Relaxed structures: FePd6Al

One point defect at a time was put into FePd6Al: Pd-on-Al antisite; Fe vacancy; Al-on-Fe antisite. The perfect cell has 32 atoms. Its lattice was held, and the atoms relaxed.

FePd6Al (P4/mmm), spin-polarized, relaxed in r2SCAN:
{"group": "P4/mmm", "cell": {"a": 5.468, "c": 3.864}, "sites": [["Al", "1c", 0.5, 0.5, 0], ["Fe", "1a", 0, 0, 0], ["Pd", "2f", 0, 0.5, 0], ["Pd", "4k", 0.2497, 0.2497, 0.5]]}

FePd6Al (P4/mmm), spin-polarized, relaxed in PBEsol:
{"group": "P4/mmm", "cell": {"a": 5.428, "c": 3.833}, "sites": [["Al", "1c", 0.5, 0.5, 0], ["Fe", "1a", 0, 0, 0], ["Pd", "2f", 0, 0.5, 0], ["Pd", "4k", 0.2489, 0.2489, 0.5]]}

A neutral Pd-on-Al antisite in FePd6Al (P4/mmm), 32-atom cell, spin-polarized, relaxed in r2SCAN:
{"group": "I4/mmm", "cell": {"a": 7.733, "c": 15.458}, "sites": [["Al", "2a", 0, 0, 0], ["Al", "4e", 0, 0, 0.2518], ["Fe", "4c", 0, 0.5, 0], ["Fe", "4d", 0, 0.5, 0.25], ["Pd", "2b", 0, 0, 0.5], ["Pd", "8f", 0.25, 0.25, 0.25], ["Pd", "8h", 0.2461, 0.2461, 0], ["Pd", "16n", 0, 0.2494, 0.1258], ["Pd", "16n", 0, 0.2536, 0.3738]]}

A neutral Pd-on-Al antisite in FePd6Al (P4/mmm), 32-atom cell, spin-polarized, relaxed in PBEsol:
{"group": "I4/mmm", "cell": {"a": 7.676, "c": 15.331}, "sites": [["Al", "2a", 0, 0, 0], ["Al", "4e", 0, 0, 0.2516], ["Fe", "4c", 0, 0.5, 0], ["Fe", "4d", 0, 0.5, 0.25], ["Pd", "2b", 0, 0, 0.5], ["Pd", "8f", 0.25, 0.25, 0.25], ["Pd", "8h", 0.2466, 0.2466, 0], ["Pd", "16n", 0, 0.2503, 0.1256], ["Pd", "16n", 0, 0.2538, 0.3742]]}

A neutral Fe vacancy in FePd6Al (P4/mmm), 32-atom cell, spin-polarized, relaxed in r2SCAN:
{"group": "I4/mmm", "cell": {"a": 7.733, "c": 15.458}, "sites": [["Al", "4c", 0, 0.5, 0], ["Al", "4d", 0, 0.5, 0.25], ["Fe", "2b", 0, 0, 0.5], ["Fe", "4e", 0, 0, 0.2491], ["Pd", "8f", 0.25, 0.25, 0.25], ["Pd", "8h", 0.2491, 0.2491, 0], ["Pd", "16n", 0, 0.2496, 0.3756], ["Pd", "16n", 0, 0.2514, 0.1263]]}

A neutral Fe vacancy in FePd6Al (P4/mmm), 32-atom cell, spin-polarized, relaxed in PBEsol:
{"group": "I4/mmm", "cell": {"a": 7.676, "c": 15.331}, "sites": [["Al", "4c", 0, 0.5, 0], ["Al", "4d", 0, 0.5, 0.25], ["Fe", "2b", 0, 0, 0.5], ["Fe", "4e", 0, 0, 0.2486], ["Pd", "8f", 0.25, 0.25, 0.25], ["Pd", "8h", 0.2497, 0.2497, 0], ["Pd", "16n", 0, 0.2489, 0.3754], ["Pd", "16n", 0, 0.2499, 0.1258]]}

A neutral Al-on-Fe antisite in FePd6Al (P4/mmm), 32-atom cell, spin-polarized, relaxed in r2SCAN:
{"group": "I4/mmm", "cell": {"a": 7.733, "c": 15.458}, "sites": [["Al", "2a", 0, 0, 0], ["Al", "4c", 0, 0.5, 0], ["Al", "4d", 0, 0.5, 0.25], ["Fe", "2b", 0, 0, 0.5], ["Fe", "4e", 0, 0, 0.2505], ["Pd", "8f", 0.25, 0.25, 0.25], ["Pd", "8h", 0.25, 0.25, 0.5], ["Pd", "16n", 0, 0.2496, 0.375], ["Pd", "16n", 0, 0.25, 0.1251]]}

A neutral Al-on-Fe antisite in FePd6Al (P4/mmm), 32-atom cell, spin-polarized, relaxed in PBEsol:
{"group": "I4/mmm", "cell": {"a": 7.676, "c": 15.331}, "sites": [["Al", "2a", 0, 0, 0], ["Al", "4c", 0, 0.5, 0], ["Al", "4d", 0, 0.5, 0.25], ["Fe", "2b", 0, 0, 0.5], ["Fe", "4e", 0, 0, 0.2504], ["Pd", "8f", 0.25, 0.25, 0.25], ["Pd", "8h", 0.2493, 0.2493, 0.5], ["Pd", "16n", 0, 0.2487, 0.3748], ["Pd", "16n", 0, 0.2497, 0.1253]]}
